Relaxed structures: Ag2CuSn

Films of Ag2CuSn with (010) faces were cut to different thicknesses. Each has the bulk's composition, and bare surfaces. Indices refer to the conventional cell of the ordered crystal (P21/m). The in-plane lattice was held at the bulk's, and all atoms relaxed.

The (010) surface of Ag2CuSn (P21/m), 4.6 Å film, relaxed in PBEsol:
8
Lattice="6.0222 -0.0003 0 -0.0126 4.8788 0 0 0 15.2845" pbc="T T F"
Sn 4.459 3.396 6.419
Ag 0.034 0.925 6.455
Ag 1.551 3.342 6.503
Cu 2.946 0.866 6.671
Cu 3.063 4.013 8.614
Ag 4.458 1.537 8.781
Ag 5.975 3.954 8.829
Sn 1.55 1.482 8.865

The (010) surface of Ag2CuSn (P21/m), 6.9 Å film, relaxed in PBEsol:
12
Lattice="6.0222 -0.0003 0 -0.0126 4.8788 0 0 0 17.5691" pbc="T T F"
Sn 4.393 3.29 6.303
Ag 5.947 0.874 6.424
Ag 1.552 3.354 6.605
Cu 3.097 0.777 6.66
Sn 1.57 1.452 8.785
Ag 4.457 1.656 8.785
Ag 5.873 4.038 8.785
Cu 3.157 4.098 8.785
Cu 3.097 0.777 10.91
Ag 1.552 3.354 10.964
Ag 5.947 0.874 11.145
Sn 4.393 3.29 11.267
